Relaxed structures: Cd3Hg2ZnTe6

Biaxial strain was applied to Cd3Hg2ZnTe6 in the (0001) plane. Positive strain is tensile. Indices refer to the conventional cell of the ordered crystal (P3m1). The atoms and the rest of the lattice relaxed, so that the only stress is the imposed one.

Cd3Hg2ZnTe6 (P3m1), relaxed in HSE06 (VASP):
{"group": "P3m1", "cell": {"a": 4.584, "c": 22.619}, "sites": [["Cd", "1b", "1/3", "2/3", 0.3367], ["Cd", "1c", "2/3", "1/3", 0.5064], ["Cd", "1c", "2/3", "1/3", 0.8286], ["Hg", "1b", "1/3", "2/3", 0.9982], ["Hg", "1c", "2/3", "1/3", 0.1674], ["Te", "1b", "1/3", "2/3", 0.1236], ["Te", "1b", "1/3", "2/3", 0.4623], ["Te", "1b", "1/3", "2/3", 0.7848], ["Te", "1c", "2/3", "1/3", 0.2929], ["Te", "1c", "2/3", "1/3", 0.6322], ["Te", "1c", "2/3", "1/3", 0.9543], ["Zn", "1b", "1/3", "2/3", 0.6666]]}

Cd3Hg2ZnTe6 (P3m1), +0.8% biaxial strain in the (0001) plane, relaxed in HSE06 (VASP):
{"group": "P3m1", "cell": {"a": 4.621, "c": 22.496}, "sites": [["Cd", "1b", "1/3", "2/3", 0.3362], ["Cd", "1c", "2/3", "1/3", 0.5058], ["Cd", "1c", "2/3", "1/3", 0.8283], ["Hg", "1b", "1/3", "2/3", 0.9977], ["Hg", "1c", "2/3", "1/3", 0.1669], ["Te", "1b", "1/3", "2/3", 0.1241], ["Te", "1b", "1/3", "2/3", 0.4626], ["Te", "1b", "1/3", "2/3", 0.7854], ["Te", "1c", "2/3", "1/3", 0.2934], ["Te", "1c", "2/3", "1/3", 0.6325], ["Te", "1c", "2/3", "1/3", 0.9548], ["Zn", "1b", "1/3", "2/3", 0.6664]]}

Cd3Hg2ZnTe6 (P3m1), +0.8% biaxial strain in the (0001) plane, relaxed in PBEsol (GPAW):
{"group": "P3m1", "cell": {"a": 4.562, "c": 22.239}, "sites": [["Cd", "1b", "1/3", "2/3", 0.3371], ["Cd", "1c", "2/3", "1/3", 0.5063], ["Cd", "1c", "2/3", "1/3", 0.8273], ["Hg", "1b", "1/3", "2/3", 0.9973], ["Hg", "1c", "2/3", "1/3", 0.1678], ["Te", "1b", "1/3", "2/3", 0.1239], ["Te", "1b", "1/3", "2/3", 0.4632], ["Te", "1b", "1/3", "2/3", 0.7846], ["Te", "1c", "2/3", "1/3", 0.2945], ["Te", "1c", "2/3", "1/3", 0.6326], ["Te", "1c", "2/3", "1/3", 0.9534], ["Zn", "1b", "1/3", "2/3", 0.6658]]}

Cd3Hg2ZnTe6 (P3m1), +0.8% biaxial strain in the (0001) plane, relaxed in r2SCAN (VASP):
{"group": "P3m1", "cell": {"a": 4.616, "c": 22.513}, "sites": [["Cd", "1b", "1/3", "2/3", 0.3367], ["Cd", "1c", "2/3", "1/3", 0.5064], ["Cd", "1c", "2/3", "1/3", 0.8277], ["Hg", "1b", "1/3", "2/3", 0.9976], ["Hg", "1c", "2/3", "1/3", 0.1674], ["Te", "1b", "1/3", "2/3", 0.1239], ["Te", "1b", "1/3", "2/3", 0.463], ["Te", "1b", "1/3", "2/3", 0.7846], ["Te", "1c", "2/3", "1/3", 0.2938], ["Te", "1c", "2/3", "1/3", 0.6328], ["Te", "1c", "2/3", "1/3", 0.9539], ["Zn", "1b", "1/3", "2/3", 0.6662]]}

Cd3Hg2ZnTe6 (P3m1), +1.6% biaxial strain in the (0001) plane, relaxed in HSE06 (VASP):
{"group": "P3m1", "cell": {"a": 4.658, "c": 22.377}, "sites": [["Cd", "1b", "1/3", "2/3", 0.3357], ["Cd", "1c", "2/3", "1/3", 0.5053], ["Cd", "1c", "2/3", "1/3", 0.8279], ["Hg", "1b", "1/3", "2/3", 0.9973], ["Hg", "1c", "2/3", "1/3", 0.1665], ["Te", "1b", "1/3", "2/3", 0.1245], ["Te", "1b", "1/3", "2/3", 0.463], ["Te", "1b", "1/3", "2/3", 0.7859], ["Te", "1c", "2/3", "1/3", 0.2938], ["Te", "1c", "2/3", "1/3", 0.6328], ["Te", "1c", "2/3", "1/3", 0.9552], ["Zn", "1b", "1/3", "2/3", 0.6663]]}

Cd3Hg2ZnTe6 (P3m1), +1.6% biaxial strain in the (0001) plane, relaxed in PBEsol (GPAW):
{"group": "P3m1", "cell": {"a": 4.599, "c": 22.111}, "sites": [["Cd", "1b", "1/3", "2/3", 0.3366], ["Cd", "1c", "2/3", "1/3", 0.5057], ["Cd", "1c", "2/3", "1/3", 0.8269], ["Hg", "1b", "1/3", "2/3", 0.9968], ["Hg", "1c", "2/3", "1/3", 0.1673], ["Te", "1b", "1/3", "2/3", 0.1244], ["Te", "1b", "1/3", "2/3", 0.4636], ["Te", "1b", "1/3", "2/3", 0.7852], ["Te", "1c", "2/3", "1/3", 0.295], ["Te", "1c", "2/3", "1/3", 0.633], ["Te", "1c", "2/3", "1/3", 0.9539], ["Zn", "1b", "1/3", "2/3", 0.6657]]}

Cd3Hg2ZnTe6 (P3m1), +1.6% biaxial strain in the (0001) plane, relaxed in r2SCAN (VASP):
{"group": "P3m1", "cell": {"a": 4.653, "c": 22.391}, "sites": [["Cd", "1b", "1/3", "2/3", 0.3362], ["Cd", "1c", "2/3", "1/3", 0.5058], ["Cd", "1c", "2/3", "1/3", 0.8273], ["Hg", "1b", "1/3", "2/3", 0.9971], ["Hg", "1c", "2/3", "1/3", 0.1668], ["Te", "1b", "1/3", "2/3", 0.1243], ["Te", "1b", "1/3", "2/3", 0.4633], ["Te", "1b", "1/3", "2/3", 0.7851], ["Te", "1c", "2/3", "1/3", 0.2943], ["Te", "1c", "2/3", "1/3", 0.6331], ["Te", "1c", "2/3", "1/3", 0.9544], ["Zn", "1b", "1/3", "2/3", 0.6662]]}

Cd3Hg2ZnTe6 (P3m1), +2.4% biaxial strain in the (0001) plane, relaxed in HSE06 (VASP):
{"group": "P3m1", "cell": {"a": 4.695, "c": 22.263}, "sites": [["Cd", "1b", "1/3", "2/3", 0.3353], ["Cd", "1c", "2/3", "1/3", 0.5048], ["Cd", "1c", "2/3", "1/3", 0.8274], ["Hg", "1b", "1/3", "2/3", 0.9968], ["Hg", "1c", "2/3", "1/3", 0.1661], ["Te", "1b", "1/3", "2/3", 0.1248], ["Te", "1b", "1/3", "2/3", 0.4633], ["Te", "1b", "1/3", "2/3", 0.7864], ["Te", "1c", "2/3", "1/3", 0.2942], ["Te", "1c", "2/3", "1/3", 0.633], ["Te", "1c", "2/3", "1/3", 0.9556], ["Zn", "1b", "1/3", "2/3", 0.6662]]}

Cd3Hg2ZnTe6 (P3m1), +2.4% biaxial strain in the (0001) plane, relaxed in PBEsol (GPAW):
{"group": "P3m1", "cell": {"a": 4.635, "c": 21.984}, "sites": [["Cd", "1b", "1/3", "2/3", 0.3361], ["Cd", "1c", "2/3", "1/3", 0.5052], ["Cd", "1c", "2/3", "1/3", 0.8266], ["Hg", "1b", "1/3", "2/3", 0.9963], ["Hg", "1c", "2/3", "1/3", 0.1667], ["Te", "1b", "1/3", "2/3", 0.1248], ["Te", "1b", "1/3", "2/3", 0.464], ["Te", "1b", "1/3", "2/3", 0.7857], ["Te", "1c", "2/3", "1/3", 0.2954], ["Te", "1c", "2/3", "1/3", 0.6333], ["Te", "1c", "2/3", "1/3", 0.9545], ["Zn", "1b", "1/3", "2/3", 0.6655]]}

Cd3Hg2ZnTe6 (P3m1), +2.4% biaxial strain in the (0001) plane, relaxed in r2SCAN (VASP):
{"group": "P3m1", "cell": {"a": 4.689, "c": 22.27}, "sites": [["Cd", "1b", "1/3", "2/3", 0.3357], ["Cd", "1c", "2/3", "1/3", 0.5053], ["Cd", "1c", "2/3", "1/3", 0.827], ["Hg", "1b", "1/3", "2/3", 0.9966], ["Hg", "1c", "2/3", "1/3", 0.1664], ["Te", "1b", "1/3", "2/3", 0.1247], ["Te", "1b", "1/3", "2/3", 0.4637], ["Te", "1b", "1/3", "2/3", 0.7857], ["Te", "1c", "2/3", "1/3", 0.2947], ["Te", "1c", "2/3", "1/3", 0.6333], ["Te", "1c", "2/3", "1/3", 0.9549], ["Zn", "1b", "1/3", "2/3", 0.6661]]}

Cd3Hg2ZnTe6 (P3m1), +2.4% biaxial strain in the (0001) plane, other dimensions held, relaxed in HSE06 (VASP):
{"group": "P3m1", "cell": {"a": 4.695, "c": 22.618}, "sites": [["Cd", "1b", "1/3", "2/3", 0.3357], ["Cd", "1c", "2/3", "1/3", 0.5052], ["Cd", "1c", "2/3", "1/3", 0.828], ["Hg", "1b", "1/3", "2/3", 0.9974], ["Hg", "1c", "2/3", "1/3", 0.1665], ["Te", "1b", "1/3", "2/3", 0.1244], ["Te", "1b", "1/3", "2/3", 0.4628], ["Te", "1b", "1/3", "2/3", 0.7859], ["Te", "1c", "2/3", "1/3", 0.2936], ["Te", "1c", "2/3", "1/3", 0.6325], ["Te", "1c", "2/3", "1/3", 0.9552], ["Zn", "1b", "1/3", "2/3", 0.6667]]}

Cd3Hg2ZnTe6 (P3m1), +2.4% biaxial strain in the (0001) plane, other dimensions held, relaxed in PBEsol (GPAW):
{"group": "P3m1", "cell": {"a": 4.635, "c": 22.368}, "sites": [["Cd", "1b", "1/3", "2/3", 0.3368], ["Cd", "1c", "2/3", "1/3", 0.5058], ["Cd", "1c", "2/3", "1/3", 0.8271], ["Hg", "1b", "1/3", "2/3", 0.9969], ["Hg", "1c", "2/3", "1/3", 0.1674], ["Te", "1b", "1/3", "2/3", 0.1241], ["Te", "1b", "1/3", "2/3", 0.4634], ["Te", "1b", "1/3", "2/3", 0.7852], ["Te", "1c", "2/3", "1/3", 0.2947], ["Te", "1c", "2/3", "1/3", 0.6327], ["Te", "1c", "2/3", "1/3", 0.9539], ["Zn", "1b", "1/3", "2/3", 0.666]]}

Cd3Hg2ZnTe6 (P3m1), +2.4% biaxial strain in the (0001) plane, other dimensions held, relaxed in r2SCAN (VASP):
{"group": "P3m1", "cell": {"a": 4.689, "c": 22.639}, "sites": [["Cd", "1b", "1/3", "2/3", 0.3363], ["Cd", "1c", "2/3", "1/3", 0.5058], ["Cd", "1c", "2/3", "1/3", 0.8275], ["Hg", "1b", "1/3", "2/3", 0.9973], ["Hg", "1c", "2/3", "1/3", 0.1669], ["Te", "1b", "1/3", "2/3", 0.1242], ["Te", "1b", "1/3", "2/3", 0.4632], ["Te", "1b", "1/3", "2/3", 0.7851], ["Te", "1c", "2/3", "1/3", 0.2941], ["Te", "1c", "2/3", "1/3", 0.6328], ["Te", "1c", "2/3", "1/3", 0.9543], ["Zn", "1b", "1/3", "2/3", 0.6665]]}
